Crystal record: GdTi3F15 (R3m)

The starting structure is that of PrZr3F15 (R3m), with Pr replaced by Gd, and Zr replaced by Ti.

VASP relaxed the atoms and the lattice in PBE+U, with PBE PAW potentials (F, Ti_pv, Gd), a 520 eV cutoff, Gaussian smearing of 0.05 eV, U = 6 eV on Gd f and 5×5×5 k-points along the computed cell's own vectors. The spins are collinear and spin–orbit coupling is left out, so no moment has an orbital part. An atom's moment is the part within a sphere round it, so the atoms' moments needn't add up to the cell's.

Computing times, on virtual CPUs of a shared Intel Xeon server
Method | k-points | Work | Runs | Total CPU time
PBE+U (VASP) | 5×5×5 | 1 cell of 19 atoms, relaxed | 2 | 57 min
A total includes any relaxation, mostly from another method's geometry, and further runs for band edges, spin states, other properties or references, whose cells and meshes can differ.

A machine-learned potential finds that the relaxed structure, once disturbed, distorts and gains about 42 meV per atom or more. The PBE+U formation energy is against the pure elements, each relaxed by the same method. It includes the fitted corrections of Wang et al. (2021) that the Materials Project uses: −0.462 eV for each F. In a test on known compounds, such values lay typically 0.05 eV per atom from measured enthalpies, and over 0.18 in one case of ten. It doesn't show whether the crystal is stable against other compounds.

The crystal is trigonal (R3m). Its 19-atom cell in extended XYZ format, in Å:
19
Lattice="6.2187 3.5904 1.9177 -6.2187 3.5904 1.9177 0 -7.1808 1.9177" pbc="T T T"
F 4.957 -0.278 3.088
F -2.719 -4.153 3.088
F -2.237 4.432 3.088
F 2.719 -4.153 3.088
F 2.253 -1.301 2.798
F 0 2.601 2.798
F -2.253 -1.301 2.798
F -1.377 0.795 1.237
F 0 -1.59 1.237
F 1.377 0.795 1.237
F -1.553 0.897 4.423
F 0 -1.793 4.423
F 1.553 0.897 4.423
F 2.237 4.432 3.088
F -4.957 -0.278 3.088
Ti -3.516 -2.03 3.93
Ti 0 4.06 3.93
Ti 3.516 -2.03 3.93
Gd 0 0 2.912

Spin moments in μB, in the same order of atoms:
PBE+U: 0.00 0.00 0.00 0.00 0.00 0.00 0.00 0.00 0.00 0.00 0.00 0.00 0.00 0.00 0.00 0.00 0.00 0.00 6.84

Property | Method and value
Net spin moment of the 19-atom cell | PBE+U gives 7.00 μB
Formation energy | PBE+U gives −3.807 eV/atom
Volume | PBE+U gives 13.52 Å³ per atom

In PBE+U the state given has parallel spins, and a gap at the computed k-points. Its spins started with sizes of 0.6 μB on Ti and 7 μB on Gd. The crystal was relaxed from a start with parallel spins. No other order was tried, so the true one is left open. The relaxation kept the symmetry of the atoms and their starting spins. Any distortions of under 0.02 Å were then averaged out.